Relaxed structures: Ba2BiSbO6

In Ba2BiSbO6, one Bi atom in 4 was replaced by P, Zn or Zr. All runs used one cell of 40 atoms, in which the atoms and the lattice relaxed.

Ba2BiSbO6 (R-3), relaxed in r2SCAN:
{"group": "R-3", "cell": {"a": 6.08, "c": 14.73}, "sites": [["Ba", "6c", 0, 0, 0.2509], ["Bi", "3a", 0, 0, 0], ["O", "18f", 0.0271, 0.5596, 0.2448], ["Sb", "3b", 0, 0, 0.5]]}

Ba2BiSbO6 (R-3), relaxed in r2SCAN+D3(BJ)-ATM:
{"group": "R-3", "cell": {"a": 6.066, "c": 14.69}, "sites": [["Ba", "6c", 0, 0, 0.2509], ["Bi", "3a", 0, 0, 0], ["O", "18f", 0.0269, 0.5595, 0.2448], ["Sb", "3b", 0, 0, 0.5]]}

P substituting for Bi in Ba2BiSbO6 (R-3), 1 in 4, relaxed in r2SCAN:
{"group": "R3", "cell": {"a": 12.084, "c": 14.843}, "sites": [["Ba", "3a", 0, 0, 0.2273], ["Ba", "3a", 0, 0, 0.735], ["Ba", "9b", 0.0005, 0.5043, 0.2514], ["Ba", "9b", 0.0173, 0.5086, 0.7465], ["Bi", "9b", 0.0022, 0.4997, 0.001], ["O", "9b", 0.0031, 0.7466, 0.7614], ["O", "9b", 0.0082, 0.2314, 0.7551], ["O", "9b", 0.0509, 0.1548, 0.4192], ["O", "9b", 0.0607, 0.9194, 0.9099], ["O", "9b", 0.0632, 0.3705, 0.9178], ["O", "9b", 0.0902, 0.6978, 0.9227], ["O", "9b", 0.1542, 0.0973, 0.5741], ["O", "9b", 0.1877, 0.0841, 0.0998], ["P", "3a", 0, 0, 0.9584], ["Sb", "3a", 0, 0, 0.495], ["Sb", "9b", 0.0102, 0.504, 0.5008]]}

P substituting for Bi in Ba2BiSbO6 (R-3), 1 in 4, relaxed in PBEsol:
{"group": "R3", "cell": {"a": 12.049, "c": 14.732}, "sites": [["Ba", "3a", 0, 0, 0.2648], ["Ba", "3a", 0, 0, 0.7746], ["Ba", "9b", 0.0019, 0.5062, 0.7491], ["Ba", "9b", 0.1735, 0.8249, 0.588], ["Bi", "9b", 0.1661, 0.3357, 0.3339], ["O", "9b", 0.0238, 0.2989, 0.7493], ["O", "9b", 0.03, 0.764, 0.744], ["O", "9b", 0.0505, 0.8963, 0.4253], ["O", "9b", 0.0731, 0.6696, 0.9054], ["O", "9b", 0.0775, 0.1858, 0.903], ["O", "9b", 0.1154, 0.4408, 0.9128], ["O", "9b", 0.1423, 0.085, 0.088], ["O", "9b", 0.1545, 0.0437, 0.5818], ["P", "3a", 0, 0, 0.0391], ["Sb", "3a", 0, 0, 0.5055], ["Sb", "9b", 0.169, 0.3419, 0.8337]]}

P substituting for Bi in Ba2BiSbO6 (R-3), 1 in 4, relaxed in r2SCAN+D3(BJ)-ATM:
{"group": "R3", "cell": {"a": 12.053, "c": 14.789}, "sites": [["Ba", "3a", 0, 0, 0.2286], ["Ba", "3a", 0, 0, 0.7351], ["Ba", "9b", 0.0177, 0.5088, 0.747], ["Ba", "9b", 0.1626, 0.8293, 0.5851], ["Bi", "9b", 0.0024, 0.4998, 0.0008], ["O", "9b", 0.0026, 0.7461, 0.7618], ["O", "9b", 0.0085, 0.2313, 0.7547], ["O", "9b", 0.0496, 0.1544, 0.4186], ["O", "9b", 0.0613, 0.9198, 0.9103], ["O", "9b", 0.0628, 0.371, 0.9173], ["O", "9b", 0.091, 0.6979, 0.9231], ["O", "9b", 0.1543, 0.0982, 0.574], ["O", "9b", 0.1875, 0.0844, 0.0992], ["P", "3a", 0, 0, 0.9592], ["Sb", "3a", 0, 0, 0.4948], ["Sb", "9b", 0.0101, 0.504, 0.5008]]}

P substituting for Bi in Ba2BiSbO6 (R-3), 1 in 4, relaxed in HSE06:
{"group": "R3", "cell": {"a": 12.074, "c": 14.842}, "sites": [["Ba", "3a", 0, 0, 0.217], ["Ba", "3a", 0, 0, 0.7351], ["Ba", "9b", 0.0031, 0.507, 0.2507], ["Ba", "9b", 0.0112, 0.5082, 0.7448], ["Bi", "9b", 0.0012, 0.4984, 0.0011], ["O", "9b", 0.0022, 0.2256, 0.7592], ["O", "9b", 0.0091, 0.7487, 0.7561], ["O", "9b", 0.0511, 0.9118, 0.9072], ["O", "9b", 0.0574, 0.1566, 0.4214], ["O", "9b", 0.0619, 0.3629, 0.9227], ["O", "9b", 0.0892, 0.696, 0.9182], ["O", "9b", 0.1545, 0.093, 0.5748], ["O", "9b", 0.1904, 0.0745, 0.1008], ["P", "3a", 0, 0, 0.956], ["Sb", "3a", 0, 0, 0.4957], ["Sb", "9b", 0.012, 0.5032, 0.5008]]}

Zn substituting for Bi in Ba2BiSbO6 (R-3), 1 in 4, spin-polarized, relaxed in r2SCAN:
{"group": "R-3", "cell": {"a": 11.976, "c": 14.612}, "sites": [["Ba", "6c", 0, 0, 0.243], ["Ba", "18f", 0.0135, 0.5073, 0.7472], ["Bi", "9e", 0, 0.5, 0], ["O", "18f", 0.006, 0.2661, 0.76], ["O", "18f", 0.0156, 0.7709, 0.7504], ["O", "18f", 0.0538, 0.8987, 0.4211], ["O", "18f", 0.082, 0.174, 0.9133], ["Sb", "3b", 0, 0, 0.5], ["Sb", "9d", 0, 0.5, 0.5], ["Zn", "3a", 0, 0, 0]]}

Zn substituting for Bi in Ba2BiSbO6 (R-3), 1 in 4, spin-polarized, relaxed in PBEsol:
{"group": "R-3", "cell": {"a": 11.943, "c": 14.525}, "sites": [["Ba", "6c", 0, 0, 0.2439], ["Ba", "18f", 0.0155, 0.5082, 0.747], ["Bi", "9e", 0, 0.5, 0], ["O", "18f", 0.0037, 0.2707, 0.7617], ["O", "18f", 0.0171, 0.7773, 0.748], ["O", "18f", 0.0454, 0.8909, 0.4201], ["O", "18f", 0.0795, 0.1731, 0.914], ["Sb", "3b", 0, 0, 0.5], ["Sb", "9d", 0, 0.5, 0.5], ["Zn", "3a", 0, 0, 0]]}

Zn substituting for Bi in Ba2BiSbO6 (R-3), 1 in 4, spin-polarized, relaxed in r2SCAN+D3(BJ)-ATM:
{"group": "R-3", "cell": {"a": 11.947, "c": 14.573}, "sites": [["Ba", "6c", 0, 0, 0.2431], ["Ba", "18f", 0.0136, 0.5074, 0.7472], ["Bi", "9e", 0, 0.5, 0], ["O", "18f", 0.0058, 0.2665, 0.7601], ["O", "18f", 0.0157, 0.7713, 0.7502], ["O", "18f", 0.0532, 0.8981, 0.421], ["O", "18f", 0.0818, 0.1738, 0.9133], ["Sb", "3b", 0, 0, 0.5], ["Sb", "9d", 0, 0.5, 0.5], ["Zn", "3a", 0, 0, 0]]}

Zr substituting for Bi in Ba2BiSbO6 (R-3), 1 in 4, relaxed in r2SCAN:
{"group": "R-3", "cell": {"a": 12.097, "c": 14.72}, "sites": [["Ba", "6c", 0, 0, 0.2522], ["Ba", "18f", 0.0042, 0.5016, 0.7501], ["Bi", "9e", 0, 0.5, 0], ["O", "18f", 0.0061, 0.2714, 0.762], ["O", "18f", 0.0185, 0.7773, 0.7495], ["O", "18f", 0.048, 0.8955, 0.4217], ["O", "18f", 0.0751, 0.1667, 0.917], ["Sb", "3b", 0, 0, 0.5], ["Sb", "9d", 0, 0.5, 0.5], ["Zr", "3a", 0, 0, 0]]}

Zr substituting for Bi in Ba2BiSbO6 (R-3), 1 in 4, relaxed in PBEsol:
{"group": "R-3", "cell": {"a": 12.06, "c": 14.63}, "sites": [["Ba", "6c", 0, 0, 0.2535], ["Ba", "18f", 0.0062, 0.5024, 0.75], ["Bi", "9e", 0, 0.5, 0], ["O", "18f", 0.0036, 0.2749, 0.7635], ["O", "18f", 0.0197, 0.7826, 0.7472], ["O", "18f", 0.0415, 0.8895, 0.4208], ["O", "18f", 0.0731, 0.1664, 0.9175], ["Sb", "3b", 0, 0, 0.5], ["Sb", "9d", 0, 0.5, 0.5], ["Zr", "3a", 0, 0, 0]]}

Zr substituting for Bi in Ba2BiSbO6 (R-3), 1 in 4, relaxed in r2SCAN+D3(BJ)-ATM:
{"group": "R-3", "cell": {"a": 12.07, "c": 14.678}, "sites": [["Ba", "6c", 0, 0, 0.2522], ["Ba", "18f", 0.0043, 0.5016, 0.7501], ["Bi", "9e", 0, 0.5, 0], ["O", "18f", 0.006, 0.2718, 0.7621], ["O", "18f", 0.0186, 0.7778, 0.7493], ["O", "18f", 0.0474, 0.895, 0.4217], ["O", "18f", 0.0749, 0.1668, 0.9169], ["Sb", "3b", 0, 0, 0.5], ["Sb", "9d", 0, 0.5, 0.5], ["Zr", "3a", 0, 0, 0]]}
